Crystal record: AlTaO2Se2 (Cmmm)

The starting structure is that of VO2 (P4_2/mnm), with half of the O replaced by Se and V replaced by equal parts of Al and Ta in one ordered arrangement.

How was it computed?
We optimised the atoms and lattice with plane-wave PBEsol in VASP, keeping the symmetry. For comparison we relaxed it with the machine-learned potential PET-OMat-S.

Computing times, on virtual CPUs of a shared server
Method | k-points | One run
PBEsol (VASP) | 7×7×11 | 1.7 min on 1 CPU
TPSS (VASP) | 7×7×11 | 3.5 min on 1 CPU
HSE03 (VASP) | 4×4×6 | 4 min on 12 CPUs
PET-OMat-S | n/a | under 1 s on 1 CPU
One run is the wall time to compute the 6-atom cell from scratch, at fixed geometry with those k-points, plus any analysis of its bands, orbitals and charges, which differs between methods.

A machine-learned potential finds that this structure, once disturbed, distorts and gains at least 142 meV per atom. The density of states is a broadened average over interpolated bands, and can be 20% or more from the value at the Fermi level itself.

Where are the atoms?
Orthorhombic, Cmmm (No. 65), with a = 6.381 Å, b = 8.613 Å, c = 3.346 Å
O 4g (0.308, 0, 0)
Al 2a (0, 0, 0)
Se 4j (0, 0.208, 1/2)
Ta 2c (0, 1/2, 1/2)

What does the calculation predict?
Property | PBEsol | PET-OMat-S
Formation energy (eV/atom) | −1.520 | n/a
Volume per atom (Å³) | 15.33 | 16.05
Density of states at E_F (states/eV per atom) | 0.19 | n/a

It has no band gap in PBEsol, and the states at the Fermi level are mainly Ta d and Se p.

What is known of its stability?
At 0 K, PET-OMat-S finds it unstable, with imaginary vibration at the zone centre (down to 165i cm⁻¹).